Orthorhombic SbAlBP3 from first principles

SbAlBP3 was derived from InAlBP3 (Imm2; itself made from InGaAlSb3 by substitution) by replacing In by Sb.

The geometry is from r2SCAN (VASP, 520 eV cutoff) under symmetry constraints. Values from PBEsol (Quantum ESPRESSO) and the machine-learned potential MACE-MPA-0 follow a separate relaxation.

Computing times, on virtual CPUs of a shared AMD EPYC server
Method | k-points | One run
r2SCAN (VASP) | 11×11×11 | not given
PBEsol (Quantum ESPRESSO) | 11×11×11 | 3.3 min on 8 CPUs
rSCAN (VASP) | 11×11×11 | not given
HSE06 (VASP) | 6×6×6 | not given
MACE-MPA-0 | n/a | under 1 s on 1 CPU
One run is the wall time to compute the 6-atom cell from scratch, at fixed geometry with those k-points, plus any analysis of its bands, orbitals and charges, which differs between methods.

The cell's proportions changed by 44% as it relaxed. A machine-learned potential finds that this structure, once disturbed, distorts and gains at least 92 meV per atom. The formation energy's elemental references include orthorhombic P. The density of states is a broadened average over interpolated bands, and can be 20% or more from the value at the Fermi level itself.

Property | Method and value
Formation energy (eV/atom) | r2SCAN gives −0.019, PBEsol gives 0.024, MACE-MPA-0 gives 0.010
Volume per atom (Å³) | r2SCAN gives 20.37, PBEsol gives 19.60, MACE-MPA-0 gives 20.33
Bulk modulus (GPa) | MACE-MPA-0 gives 47
Density of states at E_F (states/eV per atom) | r2SCAN gives 0.18, PBEsol gives 0.22

It has no band gap in r2SCAN, and the states at the Fermi level are mainly P p.

At 0 K, MACE-MPA-0 finds it unstable, with imaginary vibration in a supercell of 24 atoms (down to 303i cm⁻¹).

data_SbAlBP3
_symmetry_space_group_name_H-M 'Imm2'
_symmetry_Int_Tables_number 44
_cell_length_a 3.23
_cell_length_b 3.578
_cell_length_c 21.147
_cell_angle_alpha 90
_cell_angle_beta 90
_cell_angle_gamma 90
loop_
_atom_site_label
_atom_site_fract_x
_atom_site_fract_y
_atom_site_fract_z
B1 0 0 0.9899
Al1 0 0 0.3582
P1 0 0.5 0.2912
P2 0.5 0 0.0425
P3 0.5 0 0.4406
Sb1 0 0 0.6276